Crystal record: Cd4Se2STe (Cmmm)

Cd4Se2STe was derived from Pb4Se3Te (Cmmm) by replacing 33.3% of the Se by S in an ordered pattern, then replacing Pb by Cd.

The geometry is from r2SCAN (our DFT code, 500 eV cutoff) under symmetry constraints. Values from the hybrid HSE06 (VASP), PBEsol (our DFT code) and the machine-learned potential SevenNet-l3i5 follow a separate relaxation.

Computing times, on virtual CPUs of a shared AMD EPYC server
Method | k-points | One run
r2SCAN (our DFT code) | 4×4×6 | 51 s on 1 CPU
PBEsol (our DFT code) | 4×4×6 | 38 s on 1 CPU
rSCAN (VASP) | 4×4×6 | not given
mTASK (VASP) | 4×4×6 | not given
HSE06 (VASP) | 2×2×4 | not given
SevenNet-l3i5 | n/a | under 1 s on 1 CPU
One run is the wall time to compute the 8-atom cell from scratch, at fixed geometry with those k-points, plus any analysis of its bands, orbitals and charges, which differs between methods. Semilocal runs correct the energies, forces and stresses of HSE06 (VASP) for a coarse k-mesh, and a single run's time leaves them out.

A machine-learned potential finds that this structure, once disturbed, distorts and gains at least 160 meV per atom. The formation energy's elemental references include the S8 molecule.

The crystal is orthorhombic (Cmmm). Its primitive cell in extended XYZ format, in Å:
8
Lattice="4.0607 -5.7369 0 4.0607 5.7369 0 0 0 4.0428" pbc="T T T"
S 0 0 2.021
Se 2.03 2.868 0
Se 2.03 -2.868 0
Te 4.061 0 2.021
Cd 1.891 0 0
Cd 6.23 0 0
Cd 4.061 -2.959 2.021
Cd 4.061 2.959 2.021

At 0 K, r2SCAN finds it unstable, with imaginary vibration at the zone centre (down to 33i cm⁻¹).

Formation energy (eV/atom): r2SCAN gives −0.585, HSE06 gives −0.508, PBEsol gives −0.417, SevenNet-l3i5 gives −0.421
Volume per atom (Å³): r2SCAN gives 23.55, HSE06 gives 23.64, PBEsol gives 22.78, SevenNet-l3i5 gives 24.16
Bulk modulus (GPa): PBEsol gives 68, SevenNet-l3i5 gives 59
Shear modulus (GPa): PBEsol gives 28, SevenNet-l3i5 gives 24
Debye temperature from elasticity (K): PBEsol gives 234, SevenNet-l3i5 gives 218
Highest TO phonon at Γ (cm⁻¹): r2SCAN gives 196, PBEsol gives 195, SevenNet-l3i5 gives 183

It has no band gap in r2SCAN. It has none in HSE06 either. The hybrid B3LYP in our DFT code has no result, as its electronic state failed the program's own checks.